Monoclinic Y2OBr2 from first principles

The starting structure is a calculated one from the Alexandria database (agm005876919).

How was it computed?
The geometry is from r2SCAN+D3(BJ) (VASP, 520 eV cutoff) under symmetry constraints. Single-point runs followed with the hybrid HSE06+D3(BJ) (VASP). Values from rev-vdW-DF2 (VASP) follow a separate relaxation.

Computing times, on virtual CPUs of a shared Intel Xeon server
Method | k-points | One run
r2SCAN+D3(BJ) (VASP) | 8×5×8 | not given
r2SCAN+D3(BJ) (GPAW) | 8×5×8 | 52 min on 8 CPUs
rev-vdW-DF2 (VASP) | 8×5×8 | not given
r2SCAN-L (VASP) | 8×5×8 | not given
HSE06+D3(BJ) (VASP) | 5×3×5 | not given
One run is the wall time to compute the 10-atom cell from scratch, at fixed geometry with those k-points, plus any analysis of its bands, orbitals and charges, which differs between methods.

The formation energy's elemental references include the Br2 molecule. The density of states is a broadened average over interpolated bands, and can be 20% or more from the value at the Fermi level itself.

Where are the atoms?
The crystal is monoclinic, C2/m (No. 12), with a = 19.814 Å, b = 3.887 Å, c = 6.634 Å, β = 96.3°. Its sites are O 4i (0.2077, 0, 0.073); Br 4i (0.0845, 0, 0.694), 4i (0.5789, 0, 0.197); Y 4i (0.1750, 0, 0.382), 4i (0.3205, 0, 0.097).

What does the calculation predict?
Property | Method and value
Band gap (eV) | r2SCAN+D3(BJ) gives 0.09, HSE06+D3(BJ) gives 0.40, rev-vdW-DF2 gives 0.00
Formation energy (eV/atom) | r2SCAN+D3(BJ) gives −2.648, rev-vdW-DF2 gives −2.487
Volume per atom (Å³) | r2SCAN+D3(BJ) gives 25.39, rev-vdW-DF2 gives 25.30
Density of states within 0.4 eV of E_F (states/eV per atom) | rev-vdW-DF2 gives 0.51